Relaxed structures: MgNbCo2

Superlattices of MgNbCo2 and MgNbFe2 were built with (001) interfaces. Each has n planes of Co and then n of Fe, and n was varied. Each stands free: its atoms and lattice relaxed, so the two kinds of layer share one in-plane lattice. The two pure crystals are given unstrained, in the same structure.

MgNbCo2 (Fm-3m), spin-polarized, relaxed in PBEsol (VASP):
{"group": "Fm-3m", "cell": {"a": 5.967}, "sites": [["Co", "8c", 0.25, 0.25, 0.25], ["Mg", "4a", 0, 0, 0], ["Nb", "4b", 0, 0, 0.5]]}

MgNbCo2 (Fm-3m), spin-polarized, relaxed in LDA (our DFT code):
{"group": "Fm-3m", "cell": {"a": 5.903}, "sites": [["Co", "8c", 0.25, 0.25, 0.25], ["Mg", "4a", 0, 0, 0], ["Nb", "4b", 0, 0, 0.5]]}

MgNbCo2 (Fm-3m), spin-polarized, relaxed in HSE06 (our DFT code) (doubtful):
{"group": "Fm-3m", "cell": {"a": 6.199}, "sites": [["Co", "8c", 0.25, 0.25, 0.25], ["Mg", "4a", 0, 0, 0], ["Nb", "4b", 0, 0, 0.5]]}

MgNbCo2 (Fm-3m), spin-polarized, relaxed in HSE03 (our DFT code) (doubtful):
{"group": "Fm-3m", "cell": {"a": 6.199}, "sites": [["Co", "8c", 0.25, 0.25, 0.25], ["Mg", "4a", 0, 0, 0], ["Nb", "4b", 0, 0, 0.5]]}

MgNbFeCo (P4/nmm), 1 + 1 superlattice, relaxed in LDA (our DFT code):
{"group": "P4/nmm", "origin": 2, "cell": {"a": 4.167, "c": 5.88}, "sites": [["Co", "2b", 0.25, 0.75, 0.5], ["Fe", "2a", 0.25, 0.75, 0], ["Mg", "2c", 0.25, 0.25, 0.2544], ["Nb", "2c", 0.25, 0.25, 0.7576]]}

MgNbFeCo (P4/nmm), 1 + 1 superlattice, relaxed in r2SCAN (our DFT code):
{"group": "P4/nmm", "origin": 2, "cell": {"a": 4.228, "c": 5.976}, "sites": [["Co", "2b", 0.25, 0.75, 0.5], ["Fe", "2a", 0.25, 0.75, 0], ["Mg", "2c", 0.25, 0.25, 0.2539], ["Nb", "2c", 0.25, 0.25, 0.7587]]}

MgNbFeCo (P4/nmm), 1 + 1 superlattice, relaxed in HSE06 (our DFT code):
{"group": "P4/nmm", "origin": 2, "cell": {"a": 4.207, "c": 5.963}, "sites": [["Co", "2b", 0.25, 0.75, 0.5], ["Fe", "2a", 0.25, 0.75, 0], ["Mg", "2c", 0.25, 0.25, 0.2543], ["Nb", "2c", 0.25, 0.25, 0.7609]]}

MgNbFeCo (P4/nmm), 1 + 1 superlattice, relaxed in HSE03 (our DFT code):
{"group": "P4/nmm", "origin": 2, "cell": {"a": 4.211, "c": 5.966}, "sites": [["Co", "2b", 0.25, 0.75, 0.5], ["Fe", "2a", 0.25, 0.75, 0], ["Mg", "2c", 0.25, 0.25, 0.2543], ["Nb", "2c", 0.25, 0.25, 0.7608]]}

MgNbFeCo (P4/mmm), 2 + 2 superlattice, relaxed in LDA (our DFT code):
{"group": "P4/mmm", "cell": {"a": 4.172, "c": 11.745}, "sites": [["Co", "4i", 0, 0.5, 0.3774], ["Fe", "4i", 0, 0.5, 0.1272], ["Mg", "1c", 0.5, 0.5, 0], ["Mg", "1d", 0.5, 0.5, 0.5], ["Mg", "2g", 0, 0, 0.251], ["Nb", "1a", 0, 0, 0], ["Nb", "1b", 0, 0, 0.5], ["Nb", "2h", 0.5, 0.5, 0.2454]]}

MgNbFeCo (P4/mmm), 2 + 2 superlattice, relaxed in r2SCAN (our DFT code):
{"group": "P4/mmm", "cell": {"a": 4.231, "c": 11.95}, "sites": [["Co", "4i", 0, 0.5, 0.3776], ["Fe", "4i", 0, 0.5, 0.1273], ["Mg", "1c", 0.5, 0.5, 0], ["Mg", "1d", 0.5, 0.5, 0.5], ["Mg", "2g", 0, 0, 0.2503], ["Nb", "1a", 0, 0, 0], ["Nb", "1b", 0, 0, 0.5], ["Nb", "2h", 0.5, 0.5, 0.2441]]}

MgNbFeCo (P4/mmm), 2 + 2 superlattice, relaxed in HSE06 (our DFT code):
{"group": "P4/mmm", "cell": {"a": 4.209, "c": 11.941}, "sites": [["Co", "4i", 0, 0.5, 0.3781], ["Fe", "4i", 0, 0.5, 0.1272], ["Mg", "1c", 0.5, 0.5, 0], ["Mg", "1d", 0.5, 0.5, 0.5], ["Mg", "2g", 0, 0, 0.2498], ["Nb", "1a", 0, 0, 0], ["Nb", "1b", 0, 0, 0.5], ["Nb", "2h", 0.5, 0.5, 0.242]]}

MgNbFeCo (P4/mmm), 2 + 2 superlattice, relaxed in HSE03 (our DFT code):
{"group": "P4/mmm", "cell": {"a": 4.213, "c": 11.946}, "sites": [["Co", "4i", 0, 0.5, 0.3781], ["Fe", "4i", 0, 0.5, 0.1272], ["Mg", "1c", 0.5, 0.5, 0], ["Mg", "1d", 0.5, 0.5, 0.5], ["Mg", "2g", 0, 0, 0.2499], ["Nb", "1a", 0, 0, 0], ["Nb", "1b", 0, 0, 0.5], ["Nb", "2h", 0.5, 0.5, 0.2422]]}

MgNbFe2 (Fm-3m), spin-polarized, relaxed in LDA (our DFT code):
{"group": "Fm-3m", "cell": {"a": 5.893}, "sites": [["Fe", "8c", 0.25, 0.25, 0.25], ["Mg", "4a", 0, 0, 0], ["Nb", "4b", 0, 0, 0.5]]}

MgNbFe2 (Fm-3m), spin-polarized, relaxed in HSE03 (our DFT code) (doubtful):
{"group": "Fm-3m", "cell": {"a": 6.358}, "sites": [["Fe", "8c", 0.25, 0.25, 0.25], ["Mg", "4a", 0, 0, 0], ["Nb", "4b", 0, 0, 0.5]]}
